Computed properties of ScPSe (P21/m)

This crystal was built from YPSe (P21/m) by replacing Y by Sc.

How was it computed?
Structure relaxed by r2SCAN in the program VASP. Relaxed separately: PBEsol (VASP) and the machine-learned potential PET-OMAD-S.

Computing times, on virtual CPUs of a shared AMD EPYC server
Method | k-points | One run
r2SCAN (VASP) | 11×11×5 | 2.6 min on 4 CPUs
PBEsol (VASP) | 11×11×5 | 2.7 min on 1 CPU
HSE06 (VASP) | 10×10×6 | 54 min on 16 CPUs
PET-OMAD-S | n/a | under 1 s on 1 CPU
One run is the wall time to compute the 6-atom cell from scratch, at fixed geometry with those k-points, plus any analysis of its bands, orbitals and charges, which differs between methods. HSE06 (VASP) takes its exact exchange from every second k-point along each axis.

The formation energy's elemental references include orthorhombic P. The density of states is a broadened average over interpolated bands, and can be 20% or more from the value at the Fermi level itself.

Where are the atoms?
The crystal is monoclinic (P21/m). Its primitive cell in POSCAR format:
ScPSe
1.0
3.6675 0 0.0078
0 3.6035 0
-0.2083 0 8.3897
P Se Sc
2 2 2
Direct
0.6976 0.75 0.0056
0.3024 0.25 0.9944
0.2558 0.75 0.6272
0.7442 0.25 0.3728
0.2342 0.75 0.2646
0.7658 0.25 0.7354

What is known of its stability?
At 0 K, PBEsol finds no imaginary vibration at the zone centre.

What does the calculation predict?
Property | Method and value
Formation energy (eV/atom) | r2SCAN gives −1.411, PBEsol gives −1.339, PET-OMAD-S gives −1.349
Volume per atom (Å³) | r2SCAN gives 18.48, PBEsol gives 17.59, PET-OMAD-S gives 17.55
Bulk modulus (GPa) | PBEsol gives 93, PET-OMAD-S gives 81
Density of states at E_F (states/eV per atom) | r2SCAN gives 0.03, PBEsol gives 0.14
Shear modulus (GPa) | PBEsol gives 62, PET-OMAD-S gives 59
Debye temperature from elasticity (K) | PBEsol gives 453, PET-OMAD-S gives 440
Highest phonon at Γ (cm⁻¹) | PBEsol gives 318, PET-OMAD-S gives 283

It has no band gap in r2SCAN, and the states at the Fermi level are mainly P p, Sc d and Se p. It has none in HSE06 either.